Relaxed structures: RuIr2

In RuIr2, every Ir atom was replaced by Co or Pt. Each began in the structure of RuIr2, and the atoms and the lattice relaxed within its symmetry.

RuCo2 (P-3m1), spin-polarized, relaxed in PBE (GPAW):
{"group": "P-3m1", "cell": {"a": 2.589, "c": 6.225}, "sites": [["Co", "2d", "1/3", "2/3", 0.3416], ["Ru", "1a", 0, 0, 0]]}

RuPt2 (P-3m1), relaxed in PBE (GPAW):
{"group": "P-3m1", "cell": {"a": 2.768, "c": 6.777}, "sites": [["Pt", "2d", "1/3", "2/3", 0.3242], ["Ru", "1a", 0, 0, 0]]}

RuCo2 (P-3m1), held on the lattice of RuIr2, spin-polarized, relaxed in PBE (GPAW):
{"group": "P-3m1", "cell": {"a": 2.715, "c": 6.678}, "sites": [["Co", "2d", "1/3", "2/3", 0.3395], ["Ru", "1a", 0, 0, 0]]}
